Relaxed structures: SnBi

The outermost plane of Sn on both faces of a (001) film of SnBi was replaced by Al, Zn or Ga. The film has 12 atoms in its cell. They relaxed, at the in-plane lattice that an earlier step gave it.

A (001) film of SnBi, about 10 Å thick, relaxed in PBEsol:
12
Lattice="6.393 0.0003 0 -3.1867 5.5305 0 0 0 21.7309" pbc="T T F"
Sn -0.854 1.483 7.04
Bi 2.135 1.07 7.728
Bi 1.21 4.22 7.728
Sn -2.178 3.781 8.54
Sn -0.633 1.098 10.057
Bi 2.737 1.577 10.865
Bi 0.469 3.954 10.865
Sn -2.554 4.432 11.674
Sn -1.008 1.75 13.191
Bi 1.996 1.311 14.003
Bi 1.071 4.461 14.003
Sn -2.332 4.048 14.691

A (001) film of SnBi, about 10 Å thick, with Al for the outermost Sn, relaxed in PBEsol:
12
Lattice="6.393 0.0003 0 -3.1867 5.5305 0 0 0 20.651" pbc="T T F"
Sn -2.276 3.95 6.83
Bi 1.78 1.549 7.158
Bi 0.973 4.768 7.158
Al -0.966 1.677 8.007
Sn -2.302 3.995 9.767
Bi 2.165 1.247 10.325
Bi 1.042 4.284 10.325
Sn -0.885 1.536 10.884
Al -2.22 3.854 12.644
Bi 2.233 0.763 13.493
Bi 1.427 3.981 13.493
Sn -0.91 1.58 13.821

A (001) film of SnBi, about 10 Å thick, with Al for the outermost Sn, relaxed in r2SCAN:
12
Lattice="6.393 0.0003 0 -3.1867 5.5305 0 0 0 20.651" pbc="T T F"
Sn -2.269 3.938 6.84
Bi 1.717 1.524 7.112
Bi 1.027 4.81 7.112
Al -0.977 1.696 7.976
Sn -2.291 3.977 9.788
Bi 2.131 1.228 10.325
Bi 1.075 4.303 10.325
Sn -0.895 1.554 10.863
Al -2.21 3.835 12.675
Bi 2.179 0.721 13.539
Bi 1.49 4.007 13.539
Sn -0.917 1.592 13.811

A (001) film of SnBi, about 10 Å thick, with Zn for the outermost Sn, relaxed in PBEsol:
12
Lattice="6.393 0.0003 0 -3.1867 5.5305 0 0 0 20.651" pbc="T T F"
Sn -2.39 4.148 7.036
Bi 2.399 1.383 7.163
Bi 0.807 4.149 7.163
Zn -0.797 1.383 7.896
Sn -2.39 4.148 9.986
Bi 2.4 1.383 10.325
Bi 0.806 4.148 10.325
Sn -0.797 1.382 10.665
Zn -2.39 4.147 12.755
Bi 2.4 1.382 13.488
Bi 0.807 4.148 13.488
Sn -0.797 1.383 13.615

A (001) film of SnBi, about 10 Å thick, with Ga for the outermost Sn, relaxed in PBEsol:
12
Lattice="6.393 0.0003 0 -3.1867 5.5305 0 0 0 20.651" pbc="T T F"
Ga -0.859 1.49 6.764
Bi 2.055 1.208 7.215
Bi 1.13 4.359 7.215
Sn -2.2 3.818 7.947
Sn -0.629 1.092 9.573
Bi 2.765 1.593 10.325
Bi 0.441 3.938 10.325
Sn -2.558 4.439 11.078
Sn -0.986 1.712 12.704
Bi 2.076 1.172 13.436
Bi 1.151 4.323 13.436
Ga -2.328 4.04 13.887
